Crystal record: Cr2MnP3 (P-3m1)

This crystal was derived from Cr2MnAs3 (P-3m1; itself made from CrAs by substitution) by replacing As by P.

The geometry is from PBEsol (Quantum ESPRESSO, 40 Ry cutoff) under symmetry constraints. Values from the machine-learned potential SevenNet-0 follow a separate relaxation.

Computing times, on virtual CPUs of a shared server
Method | k-points | One run
PBEsol (Quantum ESPRESSO) | 11×11×2 | 5.9 min on 8 CPUs
SCAN (VASP) | 11×11×2 | not given
SevenNet-0 | n/a | under 1 s on 1 CPU
One run is the wall time to compute the 12-atom cell from scratch, at fixed geometry with those k-points, plus any analysis of its bands, orbitals and charges, which differs between methods.

The cell's proportions changed by 25% as it relaxed. A machine-learned potential finds that this structure, once disturbed, distorts and gains at least 89 meV per atom. The density of states is a broadened average over interpolated bands, and can be 20% or more from the value at the Fermi level itself. The formation energy's elemental references include antiferromagnetic fcc Mn and orthorhombic P. The spins were started parallel, and another order may lie lower.

{"space_group": "P-3m1 (No. 164)", "abc_angstrom": [3.074, 3.074, 17.456], "angles": [90, 90, 120], "sites": [["Cr", "1a", 0, 0, 0], ["Cr", "2c", 0, 0, 0.3307], ["Cr", "1b", 0, 0, 0.5], ["Mn", "2c", 0, 0, 0.1654], ["P", "2d", 0.6667, 0.3333, 0.0844], ["P", "2d", 0.3333, 0.6667, 0.2468], ["P", "2d", 0.6667, 0.3333, 0.4156]]}

At 0 K, SevenNet-0 finds it unstable, with imaginary vibration in a supercell of 48 atoms (down to 97i cm⁻¹).

Property | PBEsol | SevenNet-0
Formation energy (eV/atom) | −0.591 | −0.571
Spin moment per atom (μB) | 0.20 | n/a
Volume per atom (Å³) | 11.90 | 12.06
Bulk modulus (GPa) | n/a | 162
Density of states within 0.4 eV of E_F (states/eV per atom) | 0.68 | n/a

It has no band gap in PBEsol, and the states at the Fermi level are mainly Cr d and Mn d. Local-orbital LDA in the program CP2K disagrees on the spin moment per atom, giving 0.00 μB.